Monoclinic Ta2Nb4Se15 from first principles

This crystal was modelled from Ta2O5 (Cm) by replacing 66.7% of the Ta by Nb in an ordered pattern, then replacing O by Se.

Method
We optimised the atoms and lattice with plane-wave r2SCAN in VASP, keeping the symmetry. We then ran the hybrid HSE06@PBE (GPAW) on the result. For comparison we relaxed it with PBEsol (VASP) and the machine-learned potential SevenNet-l3i5.

Computing times, on virtual CPUs of a shared Intel Xeon server
Method | k-points | One run
r2SCAN (VASP) | 3×3×3 | not given
r2SCAN (GPAW) | 3×3×3 | 69 min on 8 CPUs
PBEsol (VASP) | 3×3×3 | not given
rSCAN (VASP) | 3×3×3 | not given
HSE06@PBE (GPAW) | 2×2×2 | 7.7 min on 8 CPUs
SevenNet-l3i5 | n/a | under 1 s on 1 CPU
One run is the wall time to compute the 21-atom cell from scratch, at fixed geometry with those k-points, plus any analysis of its bands, orbitals and charges, which differs between methods.

Structure
The crystal is monoclinic, Cm (No. 8), with a = 16.174 Å, b = 9.020 Å, c = 8.981 Å, β = 120.5°. Its sites are Se 2a (0.0184, 0, 0.886), 2a (0.1714, 0, 0.678), 4b (0.1339, 0.225, 0.347), 4b (0.3324, 0.230, 0.041), 4b (0.1302, 0.286, 0.950), 2a (0.3015, 0, 0.294), 4b (0.3837, 0.194, 0.715), 2a (0.5118, 0, 0.135), 2a (0.7247, 0, 0.702), 2a (0.8121, 0, 0.354), 2a (0.9511, 0, 0.163); Ta 4b (0.4906, 0.272, 0.034); Nb 2a (0.1970, 0, 0.967), 2a (0.2763, 0, 0.541), 2a (0.6807, 0, 0.407), 2a (0.7630, 0, 0.020). Ta has 7 Se at 2.57 to 2.77 Å.

Properties
Band gap (eV): r2SCAN gives 0.23, HSE06@PBE gives 0.72, PBEsol gives 0.04
Formation energy (eV/atom): r2SCAN gives −0.612, PBEsol gives −0.477, SevenNet-l3i5 gives −0.499
Volume per atom (Å³): r2SCAN gives 26.89, PBEsol gives 25.95, SevenNet-l3i5 gives 27.27
Bulk modulus (GPa): SevenNet-l3i5 gives 39

Stability
At 0 K, SevenNet-l3i5 finds no imaginary vibration in a supercell of 42 atoms.